Relaxed structures: AgBiW2O8

One point defect at a time was put into AgBiW2O8: O vacancy (site 1 of 5); O vacancy (site 3 of 5); W vacancy (4-fold site). The perfect cell has 24 atoms. Its lattice was held, and the atoms relaxed.

AgBiW2O8 (C2/m), relaxed in PBEsol:
{"group": "C2/m", "cell": {"a": 10.214, "b": 11.113, "c": 7.237, "beta": 128.91}, "sites": [["Ag", "4i", 0.2037, 0, 0.518], ["Bi", "4g", 0, 0.2166, 0], ["O", "4i", 0.0204, 0.5, 0.3405], ["O", "4i", 0.0529, 0, 0.8241], ["O", "8j", 0.0553, 0.2463, 0.3636], ["O", "8j", 0.1745, 0.3755, 0.1001], ["O", "8j", 0.2255, 0.3802, 0.7716], ["W", "4h", 0, 0.3436, 0.5], ["W", "4i", 0.2214, 0.5, 0.9885]]}

A neutral O vacancy (site 1 of 5) in AgBiW2O8 (C2/m), 24-atom cell, relaxed in PBEsol:
23
Lattice="-4.506 0 5.6628 5.1068 -5.5564 -0.036 5.1068 5.5564 -0.036" pbc="T T T"
Bi 5.136 -3.235 -0.006
Bi 5.136 3.235 -0.006
W 3.003 0 0.115
O 6.488 -1.392 0.444
O 6.488 1.392 0.444
O 8.998 0 0.687
O 1.783 -1.326 1.217
O 1.783 1.326 1.217
O 3.811 0 1.825
O 3.97 -2.89 1.978
O 3.97 2.89 1.978
W 2.826 -1.765 2.766
W 2.826 1.765 2.766
Ag -1.195 0 2.908
O 1.647 -2.823 3.544
O 1.647 2.823 3.544
O 1.976 0 3.648
Ag 6.495 0 3.917
O 3.974 -1.355 4.21
O 3.974 1.355 4.21
O -0.727 -1.375 4.963
O -0.727 1.375 4.963
W 2.884 0 5.437

A neutral O vacancy (site 3 of 5) in AgBiW2O8 (C2/m), 24-atom cell, relaxed in PBEsol:
23
Lattice="-4.506 0 5.6628 5.1068 -5.5564 -0.036 5.1068 5.5564 -0.036" pbc="T T T"
W 2.753 0.128 -0.004
O 6.338 1.287 0.413
O 6.548 -1.423 0.643
Bi 4.837 -2.859 0.693
O 8.853 0.167 1.021
O 1.975 -1.502 1.166
O 1.713 1.227 1.276
O 3.79 0.137 1.875
O 3.971 2.942 2.004
Ag 5.928 0.491 2.741
W 2.756 -1.655 2.816
W 2.927 1.73 2.758
Ag -0.312 -0.516 2.935
O 2.113 -3.184 3.299
O 1.505 2.665 3.412
O 1.908 -0.139 3.691
O 4.002 -1.279 4.302
O 3.82 1.406 4.343
O -3.147 -0.217 4.603
O -0.853 1.515 4.966
O -0.57 -1.194 5.156
Bi 0.648 3.137 5.378
W 2.954 -0.046 5.584

A neutral O vacancy (site 3 of 5) in AgBiW2O8 (C2/m), 24-atom cell, relaxed in r2SCAN:
23
Lattice="-4.4813 0 5.7275 5.0987 -5.5297 -0.0206 5.0987 5.5297 -0.0206" pbc="T T T"
W 2.743 0.136 0.054
O 6.331 1.266 0.413
O 6.556 -1.437 0.638
Bi 4.843 -2.864 0.656
O 8.84 0.144 0.97
O 1.97 -1.492 1.237
O 1.69 1.244 1.348
O 3.783 0.167 1.914
O 3.944 2.972 2.088
W 2.807 -1.688 2.849
Ag 5.956 0.39 2.797
W 2.915 1.75 2.813
Ag -0.331 -0.368 2.966
O 2.189 -3.228 3.304
O 1.506 2.663 3.523
O 1.921 -0.198 3.748
O 4.046 -1.296 4.33
O 3.82 1.392 4.374
O -3.142 -0.199 4.743
O -0.857 1.524 5.08
O -0.574 -1.166 5.237
Bi 0.652 3.147 5.472
W 2.952 -0.053 5.62
